Relaxed structures: KCaWNbO6

Hydrostatic pressure was applied to KCaWNbO6. The atoms and the lattice relaxed at each pressure.

KCaWNbO6 (F-43m), unstable to distortion according to a learned potential, relaxed in r2SCAN (VASP):
{"group": "F-43m", "cell": {"a": 7.936}, "sites": [["Ca", "4c", 0.25, 0.25, 0.25], ["K", "4d", 0.25, 0.25, 0.75], ["Nb", "4a", 0, 0, 0], ["O", "24f", 0, 0, 0.2529], ["W", "4b", 0, 0, 0.5]]}

KCaWNbO6 (F-43m), unstable to distortion according to a learned potential, relaxed in PBE (Quantum ESPRESSO):
{"group": "F-43m", "cell": {"a": 7.988}, "sites": [["Ca", "4c", 0.25, 0.25, 0.25], ["K", "4d", 0.25, 0.25, 0.75], ["Nb", "4a", 0, 0, 0], ["O", "24f", 0, 0, 0.2529], ["W", "4b", 0, 0, 0.5]]}

KCaWNbO6 (F-43m), at 2.5 GPa, relaxed in r2SCAN (VASP):
{"group": "F-43m", "cell": {"a": 7.905}, "sites": [["Ca", "4c", 0.25, 0.25, 0.25], ["K", "4d", 0.25, 0.25, 0.75], ["Nb", "4a", 0, 0, 0], ["O", "24f", 0, 0, 0.2528], ["W", "4b", 0, 0, 0.5]]}

KCaWNbO6 (F-43m), at 2.5 GPa, relaxed in PBE (Quantum ESPRESSO):
{"group": "F-43m", "cell": {"a": 7.954}, "sites": [["Ca", "4c", 0.25, 0.25, 0.25], ["K", "4d", 0.25, 0.25, 0.75], ["Nb", "4a", 0, 0, 0], ["O", "24f", 0, 0, 0.2528], ["W", "4b", 0, 0, 0.5]]}

KCaWNbO6 (F-43m), at 5 GPa, relaxed in r2SCAN (VASP):
{"group": "F-43m", "cell": {"a": 7.876}, "sites": [["Ca", "4c", 0.25, 0.25, 0.25], ["K", "4d", 0.25, 0.25, 0.75], ["Nb", "4a", 0, 0, 0], ["O", "24f", 0, 0, 0.2527], ["W", "4b", 0, 0, 0.5]]}

KCaWNbO6 (F-43m), at 5 GPa, relaxed in PBE (Quantum ESPRESSO):
{"group": "F-43m", "cell": {"a": 7.922}, "sites": [["Ca", "4c", 0.25, 0.25, 0.25], ["K", "4d", 0.25, 0.25, 0.75], ["Nb", "4a", 0, 0, 0], ["O", "24f", 0, 0, 0.2527], ["W", "4b", 0, 0, 0.5]]}

KCaWNbO6 (F-43m), at 7.5 GPa, relaxed in r2SCAN (VASP):
{"group": "F-43m", "cell": {"a": 7.847}, "sites": [["Ca", "4c", 0.25, 0.25, 0.25], ["K", "4d", 0.25, 0.25, 0.75], ["Nb", "4a", 0, 0, 0], ["O", "24f", 0, 0, 0.2526], ["W", "4b", 0, 0, 0.5]]}

KCaWNbO6 (F-43m), at 7.5 GPa, relaxed in PBE (Quantum ESPRESSO):
{"group": "F-43m", "cell": {"a": 7.891}, "sites": [["Ca", "4c", 0.25, 0.25, 0.25], ["K", "4d", 0.25, 0.25, 0.75], ["Nb", "4a", 0, 0, 0], ["O", "24f", 0, 0, 0.2526], ["W", "4b", 0, 0, 0.5]]}

KCaWNbO6 (F-43m), at 10 GPa, relaxed in r2SCAN (VASP):
{"group": "F-43m", "cell": {"a": 7.821}, "sites": [["Ca", "4c", 0.25, 0.25, 0.25], ["K", "4d", 0.25, 0.25, 0.75], ["Nb", "4a", 0, 0, 0], ["O", "24f", 0, 0, 0.2525], ["W", "4b", 0, 0, 0.5]]}

KCaWNbO6 (F-43m), at 10 GPa, relaxed in PBE (Quantum ESPRESSO):
{"group": "F-43m", "cell": {"a": 7.862}, "sites": [["Ca", "4c", 0.25, 0.25, 0.25], ["K", "4d", 0.25, 0.25, 0.75], ["Nb", "4a", 0, 0, 0], ["O", "24f", 0, 0, 0.2525], ["W", "4b", 0, 0, 0.5]]}
